Crystal record: La8N2P4BiSb (Amm2)

This crystal was modelled from La4NP2Bi (Cmcm) by replacing 50% of the Bi by Sb in an ordered pattern.

PBEsol: plane-wave DFT (VASP), gave the structure
HSE06: hybrid DFT (VASP), at the PBEsol geometry
MACE-MPA-0: machine-learned potential, relaxed for itself
r2SCAN: meta-GGA DFT (VASP), at the PBEsol geometry

Computing times, on virtual CPUs of a shared AMD EPYC server
Method | k-points | One run
PBEsol (VASP) | 8×8×2 | 6.8 min on 16 CPUs
r2SCAN (VASP) | 8×8×2 | 15 min on 16 CPUs
HSE06 (VASP) | 8×8×2 | 4.3 h on 16 CPUs
MACE-MPA-0 | n/a | under 1 s on 1 CPU
One run is the wall time to compute the 16-atom cell from scratch, at fixed geometry with those k-points, plus any analysis of its bands, orbitals and charges, which differs between methods. HSE06 (VASP) takes its exact exchange from every second k-point along each axis.

The formation energy's elemental references include orthorhombic P. HSE06 tends to make a metal's bands too wide and its moments too large, so a GGA is often nearer to measurement. The density of states is a broadened average over interpolated bands, and can be 20% or more from the value at the Fermi level itself.

The crystal is orthorhombic (Amm2). Its primitive cell in extended XYZ format, in Å:
16
Lattice="2.0998 -7.2483 0 2.0998 7.2483 0 0 0 14.5899" pbc="T T T"
N 2.1 4.892 3.647
N 2.1 -4.872 10.942
P 2.1 -1.907 0.756
P 2.1 1.894 13.848
P 2.1 1.894 8.037
P 2.1 -1.907 6.539
La 2.1 7.246 0.034
La 2.1 7.246 7.261
La 2.1 -1.092 3.647
La 2.1 1.138 10.942
La 2.1 -3.531 9.086
La 2.1 3.504 5.466
La 2.1 3.504 1.829
La 2.1 -3.531 12.799
Sb 2.1 -5.733 3.647
Bi 2.1 5.75 10.942

Method | Formation energy (eV/atom) | Volume per atom (Å³) | Density of states within 0.4 eV of E_F (states/eV per atom)
PBEsol | −1.388 | 27.76 | 0.22
HSE06 | n/a | n/a | 0.12
MACE-MPA-0 | −1.418 | 28.53 | n/a
r2SCAN | n/a | n/a | 0.18

It has no band gap in PBEsol. It has none in HSE06 either.

At 0 K, MACE-MPA-0 finds a vibration that is very soft or unstable.